Relaxed structures: Sn7Ge4Si

One point defect at a time was put into Sn7Ge4Si: Ge vacancy (site 2 of 4); Ge vacancy (site 3 of 4). The perfect cell has 36 atoms. Its lattice was held, and the atoms relaxed.

Sn7Ge4Si (P3m1), relaxed in LDA (CP2K):
{"group": "P3m1", "cell": {"a": 4.291, "c": 21.087}, "sites": [["Ge", "1a", 0, 0, 0.3771], ["Ge", "1b", "1/3", "2/3", 0.049], ["Ge", "1c", "2/3", "1/3", 0.2131], ["Ge", "1c", "2/3", "1/3", 0.5707], ["Si", "1b", "1/3", "2/3", 0.5394], ["Sn", "1a", 0, 0, 0.2535], ["Sn", "1a", 0, 0, 0.7447], ["Sn", "1a", 0, 0, 0.8753], ["Sn", "1b", "1/3", "2/3", 0.4176], ["Sn", "1b", "1/3", "2/3", 0.9257], ["Sn", "1c", "2/3", "1/3", 0.0894], ["Sn", "1c", "2/3", "1/3", 0.6945]]}

A neutral Ge vacancy (site 2 of 4) in Sn7Ge4Si (P3m1), 36-atom cell, relaxed in r2SCAN (our DFT code):
{"group": "P31m", "cell": {"a": 7.575, "c": 21.519}, "sites": [["Ge", "2b", "1/3", "2/3", 0.6208], ["Ge", "3c", 0, 0.3237, 0.7795], ["Ge", "3c", 0, 0.333, 0.4364], ["Ge", "3c", 0, 0.6639, 0.9465], ["Si", "3c", 0, 0.6735, 0.4693], ["Sn", "1a", 0, 0, 0.1245], ["Sn", "1a", 0, 0, 0.2573], ["Sn", "1a", 0, 0, 0.7211], ["Sn", "2b", "1/3", "2/3", 0.125], ["Sn", "2b", "1/3", "2/3", 0.2568], ["Sn", "2b", "1/3", "2/3", 0.7437], ["Sn", "3c", 0, 0.3281, 0.9041], ["Sn", "3c", 0, 0.3344, 0.3113], ["Sn", "3c", 0, 0.6659, 0.0704], ["Sn", "3c", 0, 0.699, 0.5931]]}

A neutral Ge vacancy (site 2 of 4) in Sn7Ge4Si (P3m1), 36-atom cell, relaxed in PBEsol (our DFT code):
{"group": "P31m", "cell": {"a": 7.544, "c": 21.489}, "sites": [["Ge", "2b", "1/3", "2/3", 0.6189], ["Ge", "3c", 0, 0.3215, 0.778], ["Ge", "3c", 0, 0.3337, 0.4386], ["Ge", "3c", 0, 0.6636, 0.9456], ["Si", "3c", 0, 0.6734, 0.4711], ["Sn", "1a", 0, 0, 0.1252], ["Sn", "1a", 0, 0, 0.2581], ["Sn", "1a", 0, 0, 0.7165], ["Sn", "2b", "1/3", "2/3", 0.1253], ["Sn", "2b", "1/3", "2/3", 0.2571], ["Sn", "2b", "1/3", "2/3", 0.7422], ["Sn", "3c", 0, 0.3279, 0.9025], ["Sn", "3c", 0, 0.3349, 0.3133], ["Sn", "3c", 0, 0.6661, 0.0696], ["Sn", "3c", 0, 0.7081, 0.5948]]}

A neutral Ge vacancy (site 2 of 4) in Sn7Ge4Si (P3m1), 36-atom cell, relaxed in LDA (CP2K):
{"group": "P31m", "cell": {"a": 7.432, "c": 21.087}, "sites": [["Ge", "2b", "1/3", "2/3", 0.6201], ["Ge", "3c", 0, 0.3233, 0.7795], ["Ge", "3c", 0, 0.3335, 0.4359], ["Ge", "3c", 0, 0.664, 0.9472], ["Si", "3c", 0, 0.6734, 0.469], ["Sn", "1a", 0, 0, 0.1248], ["Sn", "1a", 0, 0, 0.2577], ["Sn", "1a", 0, 0, 0.7199], ["Sn", "2b", "1/3", "2/3", 0.125], ["Sn", "2b", "1/3", "2/3", 0.2569], ["Sn", "2b", "1/3", "2/3", 0.7434], ["Sn", "3c", 0, 0.328, 0.9045], ["Sn", "3c", 0, 0.3347, 0.3104], ["Sn", "3c", 0, 0.666, 0.0717], ["Sn", "3c", 0, 0.7055, 0.5931]]}

A neutral Ge vacancy (site 3 of 4) in Sn7Ge4Si (P3m1), 36-atom cell, relaxed in r2SCAN (our DFT code):
{"group": "P31m", "cell": {"a": 7.575, "c": 21.519}, "sites": [["Ge", "1a", 0, 0, 0.4331], ["Ge", "2b", "1/3", "2/3", 0.4325], ["Ge", "2b", "1/3", "2/3", 0.7846], ["Ge", "3c", 0, 0.322, 0.9427], ["Ge", "3c", 0, 0.6708, 0.6311], ["Si", "3c", 0, 0.3355, 0.4653], ["Sn", "1a", 0, 0, 0.3073], ["Sn", "1a", 0, 0, 0.881], ["Sn", "2b", "1/3", "2/3", 0.3077], ["Sn", "2b", "1/3", "2/3", 0.9074], ["Sn", "3c", 0, 0.3274, 0.0665], ["Sn", "3c", 0, 0.3334, 0.5883], ["Sn", "3c", 0, 0.6632, 0.1216], ["Sn", "3c", 0, 0.6659, 0.2537], ["Sn", "3c", 0, 0.6977, 0.7568]]}

A neutral Ge vacancy (site 3 of 4) in Sn7Ge4Si (P3m1), 36-atom cell, relaxed in PBEsol (our DFT code):
{"group": "P31m", "cell": {"a": 7.544, "c": 21.489}, "sites": [["Ge", "1a", 0, 0, 0.4346], ["Ge", "2b", "1/3", "2/3", 0.4337], ["Ge", "2b", "1/3", "2/3", 0.7831], ["Ge", "3c", 0, 0.3192, 0.9413], ["Ge", "3c", 0, 0.6705, 0.6322], ["Si", "3c", 0, 0.3358, 0.4661], ["Sn", "1a", 0, 0, 0.3086], ["Sn", "1a", 0, 0, 0.8766], ["Sn", "2b", "1/3", "2/3", 0.3088], ["Sn", "2b", "1/3", "2/3", 0.9063], ["Sn", "3c", 0, 0.3269, 0.065], ["Sn", "3c", 0, 0.3333, 0.5891], ["Sn", "3c", 0, 0.6627, 0.1214], ["Sn", "3c", 0, 0.6659, 0.2536], ["Sn", "3c", 0, 0.706, 0.758]]}

A neutral Ge vacancy (site 3 of 4) in Sn7Ge4Si (P3m1), 36-atom cell, relaxed in LDA (CP2K):
{"group": "P31m", "cell": {"a": 7.432, "c": 21.087}, "sites": [["Ge", "1a", 0, 0, 0.4326], ["Ge", "2b", "1/3", "2/3", 0.4318], ["Ge", "2b", "1/3", "2/3", 0.7841], ["Ge", "3c", 0, 0.3225, 0.9435], ["Ge", "3c", 0, 0.6707, 0.6309], ["Si", "3c", 0, 0.3356, 0.4647], ["Sn", "1a", 0, 0, 0.3064], ["Sn", "1a", 0, 0, 0.8823], ["Sn", "2b", "1/3", "2/3", 0.3067], ["Sn", "2b", "1/3", "2/3", 0.9074], ["Sn", "3c", 0, 0.328, 0.0678], ["Sn", "3c", 0, 0.3332, 0.588], ["Sn", "3c", 0, 0.6638, 0.1217], ["Sn", "3c", 0, 0.666, 0.2538], ["Sn", "3c", 0, 0.7052, 0.7571]]}
